Relaxed structures: BiRuO3

A uniaxial stress strained BiRuO3 along [0001]. Positive strain is tensile. Indices refer to the conventional cell of the ordered crystal (R3c). The atoms and the rest of the lattice relaxed, so that the only stress is the imposed one.

BiRuO3 (R3c), -1.5% uniaxial strain along [0001], relaxed in PBEsol (VASP):
{"group": "R3c", "cell": {"a": 5.756, "c": 12.228}, "sites": [["Bi", "6a", 0, 0, 0.4735], ["O", "18b", 0.09, 0.366, 0.2917], ["Ru", "6a", 0, 0, 0.2284]]}

BiRuO3 (R3c), -3% uniaxial strain along [0001], relaxed in PBEsol (VASP):
{"group": "R3c", "cell": {"a": 5.778, "c": 12.042}, "sites": [["Bi", "6a", 0, 0, 0.4724], ["O", "18b", 0.0886, 0.3655, 0.2919], ["Ru", "6a", 0, 0, 0.2289]]}

BiRuO3 (R3c), -4.5% uniaxial strain along [0001], relaxed in PBEsol (VASP):
{"group": "R3c", "cell": {"a": 5.803, "c": 11.855}, "sites": [["Bi", "6a", 0, 0, 0.4717], ["O", "18b", 0.0868, 0.3643, 0.2921], ["Ru", "6a", 0, 0, 0.2291]]}

BiRuO3 (R3c), -4.5% uniaxial strain along [0001], other dimensions held, relaxed in PBEsol (VASP):
{"group": "R3c", "cell": {"a": 5.735, "c": 11.855}, "sites": [["Bi", "6a", 0, 0, 0.471], ["O", "18b", 0.0878, 0.3657, 0.2921], ["Ru", "6a", 0, 0, 0.2296]]}
